Relaxed structures: Ga2Al3As5

In Ga2Al3As5, every Al atom was replaced by B or In. Each began in the structure of Ga2Al3As5, and the atoms and the lattice relaxed within its symmetry.

Ga2Al3As5 (R3m), relaxed in r2SCAN (our DFT code):
{"group": "R3m", "cell": {"a": 4.013, "c": 49.12}, "sites": [["Al", "3a", 0, 0, 0.4], ["Al", "3a", 0, 0, 0.6001], ["Al", "3a", 0, 0, 0.8001], ["As", "3a", 0, 0, 0.1499], ["As", "3a", 0, 0, 0.35], ["As", "3a", 0, 0, 0.5501], ["As", "3a", 0, 0, 0.75], ["As", "3a", 0, 0, 0.9499], ["Ga", "3a", 0, 0, 0.1999], ["Ga", "3a", 0, 0, 0.9999]]}

Ga2Al3As5 (R3m), relaxed in r2SCAN+D3(BJ) (our DFT code):
{"group": "R3m", "cell": {"a": 3.994, "c": 48.892}, "sites": [["Al", "3a", 0, 0, 0.1999], ["Al", "3a", 0, 0, 0.3999], ["Al", "3a", 0, 0, 0.6], ["As", "3a", 0, 0, 0.0501], ["As", "3a", 0, 0, 0.25], ["As", "3a", 0, 0, 0.4499], ["As", "3a", 0, 0, 0.65], ["As", "3a", 0, 0, 0.8501], ["Ga", "3a", 0, 0, 0.0001], ["Ga", "3a", 0, 0, 0.8001]]}

Ga2Al3As5 (R3m), relaxed in optB88-vdW (CP2K):
{"group": "R3m", "cell": {"a": 4.069, "c": 49.742}, "sites": [["Al", "3a", 0, 0, 0.4001], ["Al", "3a", 0, 0, 0.6002], ["Al", "3a", 0, 0, 0.7999], ["As", "3a", 0, 0, 0.1496], ["As", "3a", 0, 0, 0.3503], ["As", "3a", 0, 0, 0.5503], ["As", "3a", 0, 0, 0.7499], ["As", "3a", 0, 0, 0.9497], ["Ga", "3a", 0, 0, 0.0001], ["Ga", "3a", 0, 0, 0.2]]}

Ga2B3As5 (R3m), relaxed in r2SCAN (our DFT code):
{"group": "R3m", "cell": {"a": 3.628, "c": 45.177}, "sites": [["As", "3a", 0, 0, 0.1442], ["As", "3a", 0, 0, 0.3569], ["As", "3a", 0, 0, 0.5537], ["As", "3a", 0, 0, 0.7504], ["As", "3a", 0, 0, 0.9473], ["B", "3a", 0, 0, 0.4026], ["B", "3a", 0, 0, 0.5995], ["B", "3a", 0, 0, 0.7963], ["Ga", "3a", 0, 0, 0.0011], ["Ga", "3a", 0, 0, 0.198]]}

Ga2B3As5 (R3m), relaxed in PBEsol (our DFT code):
{"group": "R3m", "cell": {"a": 3.61, "c": 45.11}, "sites": [["As", "3a", 0, 0, 0.1439], ["As", "3a", 0, 0, 0.3571], ["As", "3a", 0, 0, 0.5539], ["As", "3a", 0, 0, 0.7504], ["As", "3a", 0, 0, 0.9472], ["B", "3a", 0, 0, 0.4028], ["B", "3a", 0, 0, 0.5996], ["B", "3a", 0, 0, 0.7963], ["Ga", "3a", 0, 0, 0.001], ["Ga", "3a", 0, 0, 0.1977]]}

Ga2B3As5 (R3m), relaxed in optB88-vdW (CP2K):
{"group": "R3m", "cell": {"a": 3.681, "c": 45.787}, "sites": [["As", "3a", 0, 0, 0.144], ["As", "3a", 0, 0, 0.3569], ["As", "3a", 0, 0, 0.5539], ["As", "3a", 0, 0, 0.7504], ["As", "3a", 0, 0, 0.9472], ["B", "3a", 0, 0, 0.4026], ["B", "3a", 0, 0, 0.5994], ["B", "3a", 0, 0, 0.7961], ["Ga", "3a", 0, 0, 0.0011], ["Ga", "3a", 0, 0, 0.1983]]}

Ga2In3As5 (R3m), relaxed in r2SCAN+D3(BJ) (our DFT code):
{"group": "R3m", "cell": {"a": 4.175, "c": 51.295}, "sites": [["As", "3a", 0, 0, 0.1531], ["As", "3a", 0, 0, 0.347], ["As", "3a", 0, 0, 0.5485], ["As", "3a", 0, 0, 0.7503], ["As", "3a", 0, 0, 0.9517], ["Ga", "3a", 0, 0, 0.2007], ["Ga", "3a", 0, 0, 0.9992], ["In", "3a", 0, 0, 0.3983], ["In", "3a", 0, 0, 0.5998], ["In", "3a", 0, 0, 0.8013]]}

Ga2In3As5 (R3m), relaxed in optB88-vdW (CP2K):
{"group": "R3m", "cell": {"a": 4.275, "c": 52.493}, "sites": [["As", "3a", 0, 0, 0.153], ["As", "3a", 0, 0, 0.3472], ["As", "3a", 0, 0, 0.5485], ["As", "3a", 0, 0, 0.7503], ["As", "3a", 0, 0, 0.9516], ["Ga", "3a", 0, 0, 0.2006], ["Ga", "3a", 0, 0, 0.9993], ["In", "3a", 0, 0, 0.3984], ["In", "3a", 0, 0, 0.5998], ["In", "3a", 0, 0, 0.8013]]}
